Crystal record: Fe2Al3Ga (Fd-3m)

This crystal was modelled from Fe2Al3Si (Fd-3m) by replacing Si by Ga.

Our DFT code relaxed the cell in r2SCAN, with our DFT code's soft PAW datasets, plane waves to 500 eV, Gaussian smearing of 0.1 eV. A copy was also relaxed with the hybrid HSE06 (our DFT code), PBEsol (our DFT code) and the machine-learned potential SevenNet-l3i5.

Computing times, on virtual CPUs of a shared AMD EPYC server
Method | k-points | One run
r2SCAN (our DFT code) | 6×6×6 | 66 s on 1 CPU
r2SCAN (VASP) | 6×6×6 | not given
PBEsol (our DFT code) | 6×6×6 | 51 s on 1 CPU
r2SCAN (our DFT code, second run) | 6×6×6 | 2.1 min on 6 CPUs
HSE06 (our DFT code) | 6×6×6 | 44 s on 16 CPUs
HISS (our DFT code) | 6×6×6 | 50 s on 16 CPUs
SevenNet-l3i5 | n/a | under 1 s on 1 CPU
PBEsol+DMFT (w2dynamics) | 6×6×6 | not given
One run is the wall time to compute the 24-atom cell from scratch, at fixed geometry with those k-points, plus any analysis of its bands, orbitals and charges, which differs between methods. DMFT's k-points and times are for primitive cells, which can have fewer atoms, and one run covers its bands and all the iterations of its loop.

The properties listed below are for a state with no moment on Fe. HSE06 tends to make a metal's bands too wide and its moments too large, so a GGA is often nearer to measurement. The density of states is a broadened average over interpolated bands, and can be 20% or more from the value at the Fermi level itself.

Property | r2SCAN | HSE06 | PBEsol | SevenNet-l3i5
Formation energy (eV/atom) | −0.073 | 0.211 | −0.282 | −0.310
Volume per atom (Å³) | 13.24 | 13.13 | 13.18 | 13.61
Bulk modulus (GPa) | n/a | n/a | 150 | 120
Density of states within 0.4 eV of E_F (states/eV per atom) | 0.62 | 0.33 | 0.68 | n/a
Shear modulus (GPa) | n/a | n/a | 76 | 48
Debye temperature from elasticity (K) | n/a | n/a | 521 | 419
Highest phonon at Γ (cm⁻¹) | n/a | n/a | 374 | 327

It has no band gap in r2SCAN, and the states at the Fermi level are mainly Fe d. It has none in HSE06 or HISS either. Dynamical mean-field theory (PBEsol+DMFT in w2dynamics; U = 6.6 eV and J = 0.82 eV on Fe d) describes the paramagnet at 600 K. Such results depend on U and J. The paramagnet is a Fermi liquid. It has a mass enhancement of 1.5 and no large unscreened d moment.

At 0 K, PBEsol finds no imaginary vibration at the zone centre.

{"space_group": "Fd-3m (No. 227, origin choice 1)", "abc_angstrom": [10.832, 10.832, 10.832], "angles": [90, 90, 90], "sites": [["Al", "48f", 0, 0, 0.299], ["Ga", "16c", 0.125, 0.125, 0.125], ["Fe", "32e", 0.1571, 0.1571, 0.3429]]}